Relaxed structures: Sr2HfZrO6

In Sr2HfZrO6, every Zr atom was replaced by Nb, Sn or Pb. Each began in the structure of Sr2HfZrO6, and the atoms and the lattice relaxed within its symmetry.

Sr2HfZrO6 (P4/mmm), unstable to distortion according to a learned potential, relaxed in PBEsol (GPAW):
{"group": "P4/mmm", "cell": {"a": 4.119, "c": 8.239}, "sites": [["Hf", "1c", 0.5, 0.5, 0], ["O", "2e", 0, 0.5, 0.5], ["O", "2f", 0, 0.5, 0], ["O", "2h", 0.5, 0.5, 0.2498], ["Sr", "2g", 0, 0, 0.2498], ["Zr", "1d", 0.5, 0.5, 0.5]]}

Sr2HfSnO6 (P4/mmm), unstable to distortion according to a learned potential, relaxed in PBEsol (GPAW):
{"group": "P4/mmm", "cell": {"a": 4.096, "c": 8.13}, "sites": [["Hf", "1c", 0.5, 0.5, 0], ["O", "2e", 0, 0.5, 0.5], ["O", "2f", 0, 0.5, 0], ["O", "2h", 0.5, 0.5, 0.2524], ["Sn", "1d", 0.5, 0.5, 0.5], ["Sr", "2g", 0, 0, 0.2536]]}

Sr2HfPbO6 (P4/mmm), unstable to distortion according to a learned potential, relaxed in PBEsol (GPAW):
{"group": "P4/mmm", "cell": {"a": 4.167, "c": 8.308}, "sites": [["Hf", "1c", 0.5, 0.5, 0], ["O", "2e", 0, 0.5, 0.5], ["O", "2f", 0, 0.5, 0], ["O", "2h", 0.5, 0.5, 0.2449], ["Pb", "1d", 0.5, 0.5, 0.5], ["Sr", "2g", 0, 0, 0.2473]]}
